Relaxed structures: Si4CGe3

The amount of Bi in Si4CGe3 was varied, by putting it in place of one Si atom (site 8 of 8) in cells of 32 and 16 atoms. In each cell the atoms and the lattice relaxed.

Si4CGe3 (Pmm2), relaxed in HSE12s (our DFT code):
{"group": "Pmm2", "cell": {"a": 3.708, "b": 3.711, "c": 21.213}, "sites": [["C", "1a", 0, 0, 0.6245], ["C", "1b", 0, 0.5, 0.0633], ["Ge", "1b", 0, 0.5, 0.3075], ["Ge", "1b", 0, 0.5, 0.5744], ["Ge", "1b", 0, 0.5, 0.8151], ["Ge", "1c", 0.5, 0, 0.6742], ["Ge", "1c", 0.5, 0, 0.9501], ["Ge", "1d", 0.5, 0.5, 0.745], ["Si", "1a", 0, 0, 0.109], ["Si", "1a", 0, 0, 0.3755], ["Si", "1a", 0, 0, 0.8827], ["Si", "1c", 0.5, 0, 0.1745], ["Si", "1c", 0.5, 0, 0.4409], ["Si", "1d", 0.5, 0.5, 0.0179], ["Si", "1d", 0.5, 0.5, 0.2395], ["Si", "1d", 0.5, 0.5, 0.506]]}

Si4CGe3 (Pmm2), relaxed in LDA (CP2K):
{"group": "Pmm2", "cell": {"a": 3.668, "b": 3.673, "c": 20.972}, "sites": [["C", "1a", 0, 0, 0.3749], ["C", "1c", 0.5, 0, 0.9374], ["Ge", "1b", 0, 0.5, 0.0503], ["Ge", "1b", 0, 0.5, 0.3252], ["Ge", "1c", 0.5, 0, 0.1854], ["Ge", "1c", 0.5, 0, 0.4252], ["Ge", "1c", 0.5, 0, 0.6926], ["Ge", "1d", 0.5, 0.5, 0.2548], ["Si", "1a", 0, 0, 0.1174], ["Si", "1a", 0, 0, 0.6246], ["Si", "1a", 0, 0, 0.8916], ["Si", "1b", 0, 0.5, 0.5588], ["Si", "1b", 0, 0.5, 0.8259], ["Si", "1d", 0.5, 0.5, 0.4933], ["Si", "1d", 0.5, 0.5, 0.7606], ["Si", "1d", 0.5, 0.5, 0.9821]]}

Bi substituting for Si (site 8 of 8) in Si4CGe3 (Pmm2), 6.25% Bi, relaxed in r2SCAN (our DFT code):
32
Lattice="-3.7254 3.813 0 -3.7254 -3.813 0 3.7254 0 21.326" pbc="T T T"
Ge -3.959 -1.906 1.236
Ge -3.492 1.906 1.236
Si -3.725 0 2.604
Si 0 0 2.604
Ge -5.588 0.046 4.055
Ge -1.863 -0.046 4.055
Ge -1.863 -1.906 5.548
Ge -1.863 1.906 5.466
Ge -3.743 -1.906 7.009
Ge -3.708 1.906 7.009
C -3.725 0 8.059
C 0 0 8.059
Ge -5.588 0.009 9.127
Ge -1.863 -0.009 9.127
Si -1.863 1.906 10.527
Si -1.863 -1.906 10.555
Si 0.013 -1.906 11.929
Si -0.013 1.906 11.929
Si -3.725 0 13.289
Si 0 0 13.289
Ge -1.863 -0.033 14.733
Ge 1.863 0.033 14.733
Si -1.863 1.906 16.081
Si -1.863 -1.906 16.209
Si 0.066 -1.906 17.529
Si -0.066 1.906 17.529
Si -3.725 0 18.879
Si 0 0 18.879
C -1.863 -0.325 19.769
C 1.863 0.325 19.769
Si -1.863 -1.906 20.815
Bi -1.863 1.906 20.904

Bi substituting for Si (site 8 of 8) in Si4CGe3 (Pmm2), 6.25% Bi, relaxed in PBEsol (our DFT code):
32
Lattice="-3.709 3.81 0 -3.709 -3.81 0 3.709 0 21.2906" pbc="T T T"
Ge -3.975 -1.905 1.226
Ge -3.443 1.905 1.226
Si -3.709 0 2.589
Si 0 0 2.589
Ge -1.855 -0.054 4.051
Ge -5.564 0.054 4.051
Ge -1.855 1.905 5.451
Ge -1.854 -1.905 5.554
Ge -3.733 -1.905 7.023
Ge -3.685 1.905 7.023
C -3.709 0 8.049
C 0 0 8.049
Ge -5.564 0.012 9.105
Ge -1.855 -0.012 9.105
Si -1.855 -1.905 10.538
Si -1.855 1.905 10.5
Si 0.017 -1.905 11.91
Si -0.017 1.905 11.91
Si -3.709 0 13.267
Si 0 0 13.267
Ge -1.855 -0.041 14.717
Ge 1.855 0.041 14.717
Si -1.854 1.905 16.053
Si -1.855 -1.905 16.201
Si 0.071 -1.905 17.514
Si -0.071 1.905 17.514
Si -3.709 0 18.86
Si 0 0 18.86
C -1.854 -0.314 19.718
C 1.855 0.314 19.718
Si -1.855 -1.905 20.732
Bi -1.855 1.905 20.856

Bi substituting for Si (site 8 of 8) in Si4CGe3 (Pmm2), 6.25% Bi, relaxed in HSE06 (our DFT code):
32
Lattice="-3.7213 3.8084 0 -3.7213 -3.8084 0 3.7213 0 21.3175" pbc="T T T"
Ge -3.943 -1.904 1.22
Ge -3.499 1.904 1.22
Si -3.721 0 2.597
Si 0 0 2.597
Ge -5.582 0.043 4.046
Ge -1.861 -0.043 4.046
Ge -1.861 -1.904 5.544
Ge -1.861 1.904 5.467
Ge -3.738 -1.904 7.011
Ge -3.705 1.904 7.011
C -3.721 0 8.057
C 0 0 8.057
Ge -5.582 0.008 9.117
Ge -1.861 -0.008 9.117
Si -1.861 1.904 10.524
Si -1.861 -1.904 10.551
Si 0.013 -1.904 11.925
Si -0.013 1.904 11.925
Si -3.721 0 13.285
Si 0 0 13.285
Ge -1.861 -0.035 14.733
Ge 1.861 0.035 14.733
Si -1.861 1.904 16.081
Si -1.861 -1.904 16.214
Si 0.067 -1.904 17.531
Si -0.067 1.904 17.531
Si -3.721 0 18.879
Si 0 0 18.879
C -1.861 -0.317 19.766
C 1.861 0.317 19.766
Si -1.861 -1.904 20.806
Bi -1.861 1.904 20.877

Bi substituting for Si (site 8 of 8) in Si4CGe3 (Pmm2), 12.5% Bi, relaxed in r2SCAN (our DFT code):
16
Lattice="3.6256 0 0 0 3.8251 0 0 0 22.8995" pbc="T T T"
Ge 0 1.913 1.909
Si 0 0 3.297
Ge 1.813 0 4.789
Ge 1.813 1.913 6.232
Ge 0 1.913 7.813
C 0 0 8.847
Ge 1.813 0 9.933
Si 1.813 1.913 11.343
Si 0 1.913 12.767
Si 0 0 14.115
Ge 1.813 0 15.595
Si 1.813 1.913 16.996
Si 0 1.913 18.417
Si 0 0 19.785
C 1.813 0 20.662
Bi 1.813 1.913 22.143

Bi substituting for Si (site 8 of 8) in Si4CGe3 (Pmm2), 12.5% Bi, relaxed in PBEsol (our DFT code):
16
Lattice="3.5864 0 0 0 3.8302 0 0 0 22.8901" pbc="T T T"
Ge 0 1.915 1.865
Si 0 0 3.251
Ge 1.793 0 4.765
Ge 1.793 1.915 6.208
Ge 0 1.915 7.84
C 0 0 8.838
Ge 1.793 0 9.919
Si 1.793 1.915 11.326
Si 0 1.915 12.768
Si 0 0 14.104
Ge 1.793 0 15.614
Si 1.793 1.915 17.006
Si 0 1.915 18.448
Si 0 0 19.811
C 1.793 0 20.671
Bi 1.793 1.915 22.132

Bi substituting for Si (site 8 of 8) in Si4CGe3 (Pmm2), 12.5% Bi, relaxed in HSE12s (our DFT code):
16
Lattice="3.6176 0 0 0 3.814 0 0 0 22.8927" pbc="T T T"
Ge 0 1.907 1.901
Si 0 0 3.301
Ge 1.809 0 4.792
Ge 1.809 1.907 6.238
Ge 0 1.907 7.821
C 0 0 8.851
Ge 1.809 0 9.926
Si 1.809 1.907 11.341
Si 0 1.907 12.762
Si 0 0 14.109
Ge 1.809 0 15.591
Si 1.809 1.907 16.994
Si 0 1.907 18.414
Si 0 0 19.779
C 1.809 0 20.659
Bi 1.809 1.907 22.109

Bi substituting for Si (site 8 of 8) in Si4CGe3 (Pmm2), 12.5% Bi, relaxed in HSE06 (our DFT code):
16
Lattice="3.6222 0 0 0 3.8194 0 0 0 22.905" pbc="T T T"
Ge 0 1.91 1.897
Si 0 0 3.296
Ge 1.811 0 4.788
Ge 1.811 1.91 6.237
Ge 0 1.91 7.821
C 0 0 8.853
Ge 1.811 0 9.931
Si 1.811 1.91 11.347
Si 0 1.91 12.771
Si 0 0 14.118
Ge 1.811 0 15.601
Si 1.811 1.91 17.006
Si 0 1.91 18.427
Si 0 0 19.794
C 1.811 0 20.674
Bi 1.811 1.91 22.129

Bi substituting for Si (site 8 of 8) in Si4CGe3 (Pmm2), 12.5% Bi, relaxed in LDA (CP2K):
16
Lattice="3.5598 0 0 0 3.7788 0 0 0 22.6962" pbc="T T T"
Ge 0 1.889 1.899
Si 0 0 3.273
Ge 1.78 0 4.765
Ge 1.78 1.889 6.18
Ge 0 1.889 7.751
C 0 0 8.762
Ge 1.78 0 9.828
Si 1.78 1.889 11.219
Si 0 1.889 12.644
Si 0 0 13.978
Ge 1.78 0 15.458
Si 1.78 1.889 16.84
Si 0 1.889 18.263
Si 0 0 19.624
C 1.78 0 20.475
Bi 1.78 1.889 21.958
